Computed properties of Sc10SnSiSe8 (P4/m)

Sc10SnSiSe8 was derived from Sc5GeSe4 (I4/m) by replacing Ge by Sn, then replacing 50% of the Sn by Si in an ordered pattern.

We optimised the atoms and lattice with plane-wave r2SCAN in VASP, keeping the symmetry. We then ran the hybrid HSE12 (VASP) on the result. For comparison we relaxed it with PBEsol (VASP).

Computing times, on virtual CPUs of a shared Intel Xeon server
Method | k-points | One run
r2SCAN (VASP) | 6×4×4 | 4.1 min on 8 CPUs
PBEsol (VASP) | 6×4×4 | 3.2 min on 4 CPUs
OFR2 (VASP) | 6×4×4 | 3.5 min on 6 CPUs
HSE12 (VASP) | 6×4×4 | 79 min on 16 CPUs
One run is the wall time to compute the 20-atom cell from scratch, at fixed geometry with those k-points, plus any analysis of its bands, orbitals and charges, which differs between methods. HSE12 (VASP) takes its exact exchange from every second k-point along each axis.

HSE12 tends to make a metal's bands too wide and its moments too large, so a GGA is often nearer to measurement. HSE12 is a refit of the screened hybrid HSE06, with more exact exchange. The density of states is a broadened average over interpolated bands, and can be 20% or more from the value at the Fermi level itself.

data_Sc10SnSiSe8
_symmetry_space_group_name_H-M 'P4/m'
_symmetry_Int_Tables_number 83
_cell_length_a 8.747
_cell_length_b 8.747
_cell_length_c 5.502
_cell_angle_alpha 90
_cell_angle_beta 90
_cell_angle_gamma 90
loop_
_atom_site_label
_atom_site_fract_x
_atom_site_fract_y
_atom_site_fract_z
Sc1 0 0 0
Sc2 0.5 0.5 0.5
Sc3 0.3955 0.1941 0
Sc4 0.0933 0.2829 0.5
Si1 0 0 0.5
Sn1 0.5 0.5 0
Se1 0.1026 0.3015 0
Se2 0.4044 0.1971 0.5

At 0 K, the machine-learned potential PET-OMAD-S finds no imaginary vibration in a supercell of 40 atoms.

Method | Formation energy (eV/atom) | Volume per atom (Å³) | Density of states within 0.4 eV of E_F (states/eV per atom)
r2SCAN | −1.634 | 21.05 | 0.49
HSE12 | n/a | n/a | 0.32
PBEsol | −1.500 | 20.23 | 0.48

It has no band gap in r2SCAN, and the states at the Fermi level are mainly Sc d. It has none in HSE12 either. r2SCAN in the program GPAW has no result, as it didn't converge within the allowed steps. PBEsol in the program GPAW has no result, as it didn't converge within the allowed steps.